Tetragonal ZnY2Pd3 from first principles

This crystal was derived from MgSc2Pd3 (P4/mmm) by replacing Sc by Y, then replacing Mg by Zn.

How was it computed?
We optimised the atoms and lattice with plane-wave r2SCAN in our DFT code, keeping the symmetry. For comparison we relaxed it with the hybrid HSE06 (our DFT code), PBEsol (our DFT code) and the machine-learned potential PET-OMat-S.

Computing times, on virtual CPUs of a shared AMD EPYC server
Method | k-points | One run
r2SCAN (our DFT code) | 11×11×4 | 50 s on 1 CPU
r2SCAN (VASP) | 11×11×4 | not given
PBEsol (our DFT code) | 11×11×4 | 34 s on 1 CPU
r2SCAN+SOC (our DFT code) | 11×11×4 | 59 s on 2 CPUs
OFR2 (VASP) | 11×11×4 | not given
HSE06 (our DFT code) | 9×9×3 | 43 s on 4 CPUs
PET-OMat-S | n/a | under 1 s on 1 CPU
One run is the wall time to compute the 6-atom cell from scratch, at fixed geometry with those k-points, plus any analysis of its bands, orbitals and charges, which differs between methods.

HSE06 tends to make a metal's bands too wide and its moments too large, so a GGA is often nearer to measurement. The density of states is a broadened average over interpolated bands, and can be 20% or more from the value at the Fermi level itself. A review of the runs doubts the density of states from r2SCAN (our DFT code), r2SCAN+SOC (our DFT code), PBEsol (our DFT code), OFR2 (VASP) and HSE06 (our DFT code), as the k-mesh, or the interpolation on it, may be too coarse.

Where are the atoms?
The crystal is tetragonal (P4/mmm). Its primitive cell in POSCAR format:
ZnY2Pd3
1.0
3.4331 0 0
0 3.4331 0
0 0 9.6548
Zn Y Pd
1 2 3
Direct
0 0 0
0 0 0.3171
0 0 0.6829
0.5 0.5 0.5
0.5 0.5 0.1394
0.5 0.5 0.8606

What is known of its stability?
At 0 K, HSE06 finds it unstable against strain.

What does the calculation predict?
Property | r2SCAN | HSE06 | PBEsol | PET-OMat-S
Formation energy (eV/atom) | −0.767 | −0.882 | −0.731 | −0.757
Volume per atom (Å³) | 18.96 | 19.19 | 18.42 | 19.31
Bulk modulus (GPa) | n/a | n/a | 111 | 94
Density of states at E_F (states/eV per atom) | 0.46 | 0.50 | 0.49 | n/a
Highest phonon at Γ (cm⁻¹) | n/a | 181 | n/a | 177

It has no band gap in r2SCAN. It has none in HSE06 either.